Relaxed structures: RuIn3

The outermost plane of In on both faces of a (100) film of RuIn3 was replaced by Al, Ga or Tl. The film has 24 atoms in its cell. They relaxed, at the in-plane lattice that an earlier step gave it.

A (100) film of RuIn3, about 10 Å thick, relaxed in PBEsol:
24
Lattice="6.9827 0 0 0 7.2354 0 0 0 22.1652" pbc="T T F"
In 4.501 0.231 6.654
In 4.501 3.387 6.654
Ru 2.687 5.427 6.878
In 6.979 5.427 7.278
In 0.053 1.809 7.428
Ru 4.532 5.427 8.638
In 2.279 3.647 8.735
In 2.279 7.206 8.735
In 5.931 0.059 9.925
In 5.931 3.559 9.925
Ru 1.052 1.809 10.084
In 3.491 1.809 11.083
In 3.491 5.427 11.083
Ru 5.931 1.809 12.082
In 1.052 0.059 12.24
In 1.052 3.559 12.24
In 4.703 3.647 13.43
In 4.703 7.206 13.43
Ru 2.451 5.427 13.527
In 6.93 1.809 14.738
In 0.004 5.427 14.887
Ru 4.295 5.427 15.287
In 2.482 0.231 15.511
In 2.482 3.387 15.511

A (100) film of RuIn3, about 10 Å thick, relaxed in r2SCAN:
24
Lattice="6.9827 0 0 0 7.2354 0 0 0 22.1652" pbc="T T F"
In 4.506 0.208 6.558
In 4.506 3.409 6.558
Ru 2.679 5.427 6.819
In 6.968 5.427 7.224
In 0.045 1.809 7.384
Ru 4.527 5.427 8.621
In 2.285 3.646 8.689
In 2.285 7.207 8.689
In 5.943 0.056 9.918
In 5.943 3.561 9.918
Ru 1.068 1.809 10.061
In 3.491 1.809 11.083
In 3.491 5.427 11.083
Ru 5.915 1.809 12.104
In 1.04 0.056 12.247
In 1.04 3.561 12.247
In 4.698 3.646 13.476
Ru 2.456 5.427 13.544
In 4.698 7.207 13.476
In 6.937 1.809 14.782
In 0.015 5.427 14.941
Ru 4.304 5.427 15.346
In 2.477 0.208 15.607
In 2.477 3.409 15.607

A (100) film of RuIn3, about 10 Å thick, with Al for the outermost In, relaxed in PBEsol:
24
Lattice="6.9827 0 0 0 7.2354 0 0 0 21.8392" pbc="T T F"
Ru 2.617 5.427 6.487
Al 4.551 3.971 6.565
Al 4.551 6.882 6.565
In 0.062 5.427 7.233
In 6.747 1.809 7.295
In 2.345 3.649 8.455
In 2.345 7.204 8.455
Ru 4.627 5.427 8.563
In 5.944 0.076 9.822
In 5.944 3.541 9.822
Ru 1.068 1.809 9.855
In 3.491 1.809 10.92
In 3.491 5.427 10.92
In 1.039 0.076 12.017
Ru 5.915 1.809 11.984
In 1.039 3.541 12.017
Ru 2.356 5.427 13.276
In 4.637 3.649 13.384
In 4.637 7.204 13.384
In 0.236 1.809 14.544
In 6.921 5.427 14.606
Al 2.432 3.971 15.274
Al 2.432 6.882 15.274
Ru 4.365 5.427 15.352

A (100) film of RuIn3, about 10 Å thick, with Al for the outermost In, relaxed in r2SCAN:
24
Lattice="6.9827 0 0 0 7.2354 0 0 0 21.8392" pbc="T T F"
Ru 2.616 5.427 6.401
Al 4.556 4.007 6.523
Al 4.556 6.846 6.523
In 0.065 5.427 7.19
In 6.745 1.809 7.256
In 2.361 3.651 8.407
In 2.361 7.202 8.407
Ru 4.629 5.427 8.548
In 5.949 0.084 9.818
Ru 1.081 1.809 9.823
In 5.949 3.534 9.818
In 3.491 1.809 10.92
In 3.491 5.427 10.92
In 1.034 0.084 12.021
Ru 5.901 1.809 12.016
In 1.034 3.534 12.021
Ru 2.353 5.427 13.291
In 4.622 3.651 13.433
In 4.622 7.202 13.433
In 0.237 1.809 14.583
In 6.918 5.427 14.65
Al 2.427 4.007 15.316
Al 2.427 6.846 15.316
Ru 4.366 5.427 15.438

A (100) film of RuIn3, about 10 Å thick, with Ga for the outermost In, relaxed in PBEsol:
24
Lattice="6.9827 0 0 0 7.2354 0 0 0 21.8392" pbc="T T F"
Ga 4.551 3.877 6.534
Ga 4.551 6.976 6.534
Ru 2.643 5.427 6.553
In 0.055 5.427 7.216
In 6.653 1.809 7.312
In 2.329 3.632 8.463
Ru 4.618 5.427 8.544
In 2.329 7.221 8.463
In 5.937 0.061 9.832
In 5.937 3.557 9.832
Ru 1.06 1.809 9.856
In 3.491 1.809 10.92
In 3.491 5.427 10.92
In 1.046 0.061 12.007
Ru 5.923 1.809 11.983
In 1.046 3.557 12.007
Ru 2.364 5.427 13.295
In 4.654 3.632 13.377
In 4.654 7.221 13.377
In 0.33 1.809 14.527
In 6.928 5.427 14.623
Ga 2.432 3.877 15.305
Ru 4.339 5.427 15.287
Ga 2.432 6.976 15.305

A (100) film of RuIn3, about 10 Å thick, with Ga for the outermost In, relaxed in r2SCAN:
24
Lattice="6.9827 0 0 0 7.2354 0 0 0 21.8392" pbc="T T F"
Ru 2.61 5.427 6.446
Ga 4.552 3.95 6.469
Ga 4.552 6.903 6.469
In 0.055 5.427 7.213
In 6.658 1.809 7.279
In 2.359 3.651 8.42
In 2.359 7.202 8.42
Ru 4.632 5.427 8.538
In 5.936 0.076 9.833
Ru 1.074 1.809 9.815
In 5.936 3.541 9.833
In 3.491 1.809 10.92
In 3.491 5.427 10.92
In 1.047 0.076 12.006
Ru 5.908 1.809 12.025
In 1.047 3.541 12.006
Ru 2.351 5.427 13.302
In 4.624 3.651 13.419
In 4.624 7.202 13.419
In 0.325 1.809 14.561
In 6.928 5.427 14.626
Ga 2.431 3.95 15.37
Ru 4.373 5.427 15.393
Ga 2.431 6.903 15.37

A (100) film of RuIn3, about 10 Å thick, with Tl for the outermost In, spin-polarized, relaxed in PBEsol:
24
Lattice="6.9827 0 0 0 7.2354 0 0 0 21.8392" pbc="T T F"
Tl 4.58 0.136 6.133
Tl 4.58 3.482 6.133
Ru 2.684 5.427 6.736
In 0.01 5.427 7.174
In 6.95 1.809 7.318
In 2.35 0.014 8.549
In 2.35 3.604 8.549
Ru 4.504 5.427 8.482
In 5.923 0.04 9.778
In 5.923 3.577 9.778
Ru 1.051 1.809 9.908
In 3.491 1.809 10.92
In 3.491 5.427 10.92
Ru 5.932 1.809 11.931
In 1.06 0.04 12.062
In 1.06 3.577 12.062
In 4.633 0.014 13.291
In 4.633 3.604 13.291
Ru 2.479 5.427 13.357
In 0.032 1.809 14.521
In 6.973 5.427 14.665
Ru 4.299 5.427 15.103
Tl 2.403 0.136 15.706
Tl 2.403 3.482 15.706

A (100) film of RuIn3, about 10 Å thick, with Tl for the outermost In, spin-polarized, relaxed in r2SCAN (doubtful):
24
Lattice="6.9827 0 0 0 7.2354 0 0 0 21.8392" pbc="T T F"
Tl 4.556 0.123 5.915
Tl 4.556 3.495 5.915
Ru 2.645 5.427 6.664
In 6.947 5.427 7.134
In 6.951 1.809 7.305
In 2.399 0.018 8.524
In 2.399 3.6 8.524
Ru 4.491 5.427 8.457
In 5.923 0.045 9.766
In 5.923 3.573 9.766
Ru 1.065 1.809 9.884
In 3.491 1.809 10.92
In 3.491 5.427 10.92
Ru 5.918 1.809 11.955
In 1.06 0.045 12.073
In 1.06 3.573 12.073
In 4.583 0.018 13.316
In 4.583 3.6 13.316
Ru 2.492 5.427 13.382
In 0.032 1.809 14.534
In 0.036 5.427 14.705
Ru 4.338 5.427 15.175
Tl 2.426 0.123 15.924
Tl 2.426 3.495 15.924
